Computed properties of Ti4IrRh3As4 (P-43m)

This crystal was built from HfRhAs (F-43m) by replacing 25% of the Rh by Ir in an ordered pattern, then replacing Hf by Ti.

How was it computed?
VASP relaxed the cell in r2SCAN, with PBE PAW potentials (Ti_sv, As, Rh_pv, Ir), a 450 eV cutoff, Gaussian smearing of 0.02 eV. That geometry also served for the hybrid HSE06 (VASP). A copy was also relaxed with PBEsol (VASP).

Computing times, on virtual CPUs of a shared Intel Xeon server
Method | k-points | One run
r2SCAN (VASP) | 4×4×4 | not given
r2SCAN (GPAW) | 4×4×4 | 6.8 min on 2 CPUs
PBEsol (VASP) | 4×4×4 | not given
MN15-L (VASP) | 4×4×4 | not given
rSCAN (GPAW) | 4×4×4 | 11 min on 2 CPUs
r2SCANh (VASP) | 2×2×2 | not given
HSE06 (VASP) | 3×3×3 | not given
One run is the wall time to compute the 12-atom cell from scratch, at fixed geometry with those k-points, plus any analysis of its bands, orbitals and charges, which differs between methods. Semilocal runs correct the energies, forces and stresses of HSE06 (VASP) for a coarse k-mesh, and a single run's time leaves them out.

Spin-orbit coupling is left out of the properties listed below, though the crystal holds Ir. The HSE06 k-mesh is coarse, which can put its gap about 0.05 eV off.

What does the calculation predict?
Band gap (eV): r2SCAN gives 1.08, HSE06 gives 1.71, PBEsol gives 0.83
Formation energy (eV/atom): r2SCAN gives −1.011, PBEsol gives −0.890
Volume per atom (Å³): r2SCAN gives 16.87, PBEsol gives 16.58
Bulk modulus (GPa): r2SCAN gives 174, PBEsol gives 176
Harmonic-mean electron mass (m_e): r2SCAN gives 0.620, HSE06 gives 0.606, PBEsol gives 0.594

In r2SCAN the gap is direct; the valence edge is mainly Ti d; the conduction edge is mainly Ti d.

What is known of its stability?
At 0 K, PBEsol finds no imaginary vibration at the zone centre.

Where are the atoms?
The crystal is cubic (P-43m). Its primitive cell in POSCAR format:
Ti4IrRh3As4
1.0
-5.8717 0 0
0 0 5.8717
0 5.8717 0
As Ir Rh Ti
4 1 3 4
Direct
0.5008 0.4992 0.4992
0.5008 0.0008 0.0008
0.9992 0.4992 0.0008
0.9992 0.0008 0.4992
0.25 0.75 0.75
0.25 0.25 0.25
0.75 0.75 0.25
0.75 0.25 0.75
0.999 0.001 0.001
0.999 0.499 0.499
0.501 0.001 0.499
0.501 0.499 0.001